Relaxed structures: Cd2Zn2SSe3

One point defect at a time was put into Cd2Zn2SSe3: Zn vacancy (next to 4 Se); Cd vacancy. The perfect cell has 32 atoms. Its lattice was held, and the atoms relaxed.

A neutral Zn vacancy (next to 4 Se) in Cd2Zn2SSe3 (Amm2), 32-atom cell, spin-polarized, relaxed in r2SCAN:
{"group": "Imm2", "cell": {"a": 8.225, "b": 16.348, "c": 11.793}, "sites": [["Cd", "8e", 0.2427, 0.3784, 0.7525], ["Cd", "8e", 0.2474, 0.375, 0.24], ["S", "4d", 0, 0.1257, 0.6131], ["S", "4d", 0, 0.3756, 0.6153], ["Se", "4c", 0.246, 0.5, 0.8974], ["Se", "4c", 0.2475, 0.5, 0.385], ["Se", "4d", 0, 0.1237, 0.1168], ["Se", "4d", 0, 0.3795, 0.1012], ["Se", "8e", 0.2481, 0.2519, 0.3866], ["Zn", "2a", 0, 0, 0.5045], ["Zn", "2a", 0, 0, 0.9966], ["Zn", "2b", 0, 0.5, 0.5074], ["Zn", "4d", 0, 0.2497, 0.0014], ["Zn", "4d", 0, 0.2504, 0.5077]]}

A neutral Zn vacancy (next to 4 Se) in Cd2Zn2SSe3 (Amm2), 32-atom cell, spin-polarized, relaxed in PBEsol:
{"group": "Imm2", "cell": {"a": 8.171, "b": 16.239, "c": 11.693}, "sites": [["Cd", "8e", 0.2424, 0.1203, 0.7536], ["Cd", "8e", 0.2466, 0.1252, 0.2391], ["S", "4d", 0, 0.1243, 0.6159], ["S", "4d", 0, 0.3747, 0.6125], ["Se", "4c", 0.2385, 0, 0.9005], ["Se", "4c", 0.2473, 0, 0.3841], ["Se", "4d", 0, 0.1179, 0.0989], ["Se", "4d", 0, 0.3764, 0.1178], ["Se", "8e", 0.2483, 0.2482, 0.3862], ["Zn", "2a", 0, 0, 0.5077], ["Zn", "2b", 0, 0.5, 0.5012], ["Zn", "2b", 0, 0.5, 0.9967], ["Zn", "4d", 0, 0.2495, 0.5079], ["Zn", "4d", 0, 0.2497, 0.0024]]}

A neutral Cd vacancy in Cd2Zn2SSe3 (Amm2), 32-atom cell, spin-polarized, relaxed in r2SCAN:
31
Lattice="0 -8.2249 0 8.1738 -4.1124 5.8963 -8.1738 -4.1124 5.8963" pbc="T T T"
Se -1.832 -6.137 1.363
Se 1.832 -6.137 1.363
Cd -4.062 -10.209 2.991
Cd 4.062 -10.209 2.991
Cd -3.929 -6.229 2.977
Cd 3.929 -6.229 2.977
Cd 0 -10.209 3.073
Se 0 -4.239 4.455
S -4.07 -8.219 4.59
S 0 -8.203 4.594
S 4.07 -8.219 4.59
Se -4.089 -4.106 4.562
Se 4.089 -4.106 4.562
Zn -6.135 -8.245 5.832
Zn -1.982 -8.24 5.814
Zn 1.982 -8.24 5.814
Zn 6.135 -8.245 5.832
Zn -6.157 -12.291 5.929
Zn 6.157 -12.291 5.929
Zn -1.974 -4.121 5.857
Zn 1.974 -4.121 5.857
Se -2.113 -10.297 7.241
Se 2.113 -10.297 7.241
Se -6.158 -6.166 7.226
Se -2.058 -6.176 7.228
Se 2.058 -6.176 7.228
Se 6.158 -6.166 7.226
Cd 0 -10.347 8.836
Cd 0 -14.321 8.871
S 0 -12.318 10.445
Se 0 -8.235 10.409

A neutral Cd vacancy in Cd2Zn2SSe3 (Amm2), 32-atom cell, spin-polarized, relaxed in PBEsol:
31
Lattice="0 -8.171 0 8.1195 -4.0855 5.8464 -8.1195 -4.0855 5.8464" pbc="T T T"
Se -1.793 -6.084 1.408
Se 1.793 -6.084 1.408
Cd -3.925 -6.19 2.928
Cd 3.925 -6.19 2.928
Cd -4.03 -10.141 2.966
Cd 4.03 -10.141 2.966
Cd 0 -10.149 3.056
Se 0 -4.258 4.361
S -4.043 -8.16 4.543
S 4.043 -8.16 4.543
S 0 -8.127 4.521
Se -4.063 -4.084 4.518
Se 4.063 -4.084 4.518
Zn -1.964 -8.186 5.749
Zn 1.964 -8.186 5.749
Zn -6.082 -8.217 5.798
Zn 6.082 -8.217 5.798
Zn -1.946 -4.1 5.79
Zn 1.946 -4.1 5.79
Zn -6.106 -12.173 5.906
Zn 6.106 -12.173 5.906
Se -2.076 -10.234 7.167
Se 2.076 -10.234 7.167
Se -6.12 -6.121 7.162
Se -2.044 -6.138 7.165
Se 2.044 -6.138 7.165
Se 6.12 -6.121 7.162
Cd 0 -14.225 8.801
Cd 0 -10.281 8.783
Se 0 -8.173 10.337
S 0 -12.242 10.369
